Relaxed structures: Ti3MoRu2

Films of Ti3MoRu2 were cut with (110) or (101) faces. Each has the bulk's composition, and bare surfaces. Indices refer to the conventional cell of the ordered crystal (P4/mmm). On the cubic axes of the simpler crystal in which Mo and Ru aren't told apart, (110) is of the type {110} and (101) is of the type {310}. The in-plane lattice was held at the bulk's, and all atoms relaxed.

Ti3MoRu2 (P4/mmm), relaxed in r2SCAN+SOC:
{"group": "P4/mmm", "cell": {"a": 3.079, "c": 9.397}, "sites": [["Mo", "1d", 0.5, 0.5, 0.5], ["Ru", "2h", 0.5, 0.5, 0.1625], ["Ti", "1a", 0, 0, 0], ["Ti", "2g", 0, 0, 0.3274]]}

The (110) surface of Ti3MoRu2 (P4/mmm), 8.7 Å film, relaxed in r2SCAN:
24
Lattice="9.3969 0 0 0 4.3531 0 0 0 19.4888" pbc="T T F"
Mo 4.698 0 6.398
Ti 0 2.177 6.522
Ti 3.08 2.177 6.546
Ti 6.317 2.177 6.546
Ru 1.575 0 6.62
Ru 7.821 0 6.62
Ti 3.107 0 8.646
Ti 6.29 0 8.646
Mo 4.698 2.177 8.629
Ti 0 0 8.651
Ru 1.53 2.177 8.662
Ru 7.867 2.177 8.662
Ru 1.53 0 10.827
Ru 7.867 0 10.827
Ti 0 2.177 10.838
Ti 3.107 2.177 10.842
Ti 6.29 2.177 10.842
Mo 4.698 0 10.86
Ti 3.08 0 12.943
Ti 6.317 0 12.943
Ru 1.575 2.177 12.869
Ru 7.821 2.177 12.869
Ti 0 0 12.966
Mo 4.698 2.177 13.091

The (110) surface of Ti3MoRu2 (P4/mmm), 8.7 Å film, relaxed in PBEsol:
24
Lattice="9.3158 0 0 0 4.3245 0 0 0 19.4888" pbc="T T F"
Mo 4.658 0 6.444
Ti 0 2.162 6.535
Ru 1.564 0 6.643
Ru 7.752 0 6.643
Ti 3.053 2.162 6.56
Ti 6.263 2.162 6.56
Mo 4.658 2.162 8.637
Ti 0 0 8.656
Ti 3.082 0 8.655
Ti 6.233 0 8.655
Ru 1.519 2.162 8.667
Ru 7.797 2.162 8.667
Ru 1.519 0 10.822
Ru 7.797 0 10.822
Ti 0 2.162 10.832
Ti 3.082 2.162 10.834
Ti 6.233 2.162 10.834
Mo 4.658 0 10.852
Ru 1.564 2.162 12.846
Ru 7.752 2.162 12.846
Ti 3.053 0 12.929
Ti 6.263 0 12.929
Ti 0 0 12.954
Mo 4.658 2.162 13.045

The (110) surface of Ti3MoRu2 (P4/mmm), 8.7 Å film, relaxed in r2SCAN+SOC:
24
Lattice="9.3965 0 0 0 4.354 0 0 0 19.4888" pbc="T T F"
Mo 4.698 0 6.399
Ti 0 2.177 6.521
Ti 3.079 2.177 6.545
Ti 6.318 2.177 6.545
Ru 1.575 0 6.619
Ru 7.822 0 6.619
Ti 3.107 0 8.646
Ti 6.29 0 8.646
Mo 4.698 2.177 8.628
Ti 0 0 8.651
Ru 1.53 2.177 8.661
Ru 7.866 2.177 8.661
Ru 1.53 0 10.827
Ru 7.866 0 10.827
Ti 0 2.177 10.838
Ti 3.107 2.177 10.842
Ti 6.29 2.177 10.842
Mo 4.698 0 10.861
Ti 3.079 0 12.944
Ti 6.318 0 12.944
Ru 1.575 2.177 12.87
Ru 7.822 2.177 12.87
Ti 0 0 12.968
Mo 4.698 2.177 13.09

The (101) surface of Ti3MoRu2 (P4/mmm), 11.6 Å film, relaxed in r2SCAN:
24
Lattice="9.8881 0 0 0 3.0781 0 0 0 23.6778" pbc="T T F"
Ti 5.853 0 6.646
Ru 0.922 1.539 6.698
Mo 3.95 1.539 7.327
Ti 9.008 0 7.445
Ti 1.981 0 8.406
Ru 6.95 1.539 8.385
Ru 9.867 1.539 9.401
Ti 5.031 0 9.455
Ti 7.962 0 10.381
Mo 3.048 1.539 10.363
Ti 1.032 0 11.329
Ru 6.035 1.539 11.367
Ti 4.04 0 12.349
Ru 8.925 1.539 12.311
Ti 6.998 0 13.297
Mo 2.023 1.539 13.314
Ti 0.041 0 14.223
Ru 5.093 1.539 14.277
Ti 3.091 0 15.272
Ru 8.01 1.539 15.293
Ti 5.951 0 16.233
Mo 1.121 1.539 16.351
Ti 9.106 0 17.032
Ru 4.149 1.539 16.98

The (101) surface of Ti3MoRu2 (P4/mmm), 11.6 Å film, relaxed in PBEsol:
24
Lattice="9.8049 0 0 0 3.0579 0 0 0 23.6778" pbc="T T F"
Ti 5.805 0 6.673
Ru 0.935 1.529 6.737
Mo 3.92 1.529 7.372
Ti 8.935 0 7.46
Ti 1.973 0 8.439
Ru 6.891 1.529 8.412
Ru 9.787 1.529 9.413
Ti 4.991 0 9.471
Ti 7.895 0 10.387
Mo 3.026 1.529 10.376
Ti 1.023 0 11.333
Ru 5.981 1.529 11.375
Ti 4.006 0 12.345
Ru 8.853 1.529 12.303
Ti 6.939 0 13.291
Mo 2.002 1.529 13.302
Ti 0.038 0 14.207
Ru 5.046 1.529 14.264
Ti 3.056 0 15.239
Ru 7.943 1.529 15.266
Ti 5.898 0 16.218
Mo 1.109 1.529 16.306
Ru 4.094 1.529 16.941
Ti 9.029 0 17.005

The (101) surface of Ti3MoRu2 (P4/mmm), 11.6 Å film, relaxed in r2SCAN+SOC:
24
Lattice="9.888 0 0 0 3.0787 0 0 0 23.6778" pbc="T T F"
Ti 5.854 0 6.644
Ru 0.924 1.539 6.697
Mo 3.951 1.539 7.327
Ti 9.009 0 7.445
Ti 1.981 0 8.406
Ru 6.95 1.539 8.384
Ru 9.867 1.539 9.4
Ti 5.031 0 9.454
Ti 7.962 0 10.381
Mo 3.048 1.539 10.363
Ti 1.032 0 11.33
Ru 6.034 1.539 11.366
Ti 4.04 0 12.348
Ru 8.925 1.539 12.311
Ti 6.998 0 13.297
Mo 2.023 1.539 13.315
Ti 0.041 0 14.224
Ru 5.093 1.539 14.277
Ti 3.091 0 15.272
Ru 8.009 1.539 15.294
Ti 5.951 0 16.233
Mo 1.121 1.539 16.351
Ti 9.105 0 17.033
Ru 4.147 1.539 16.981
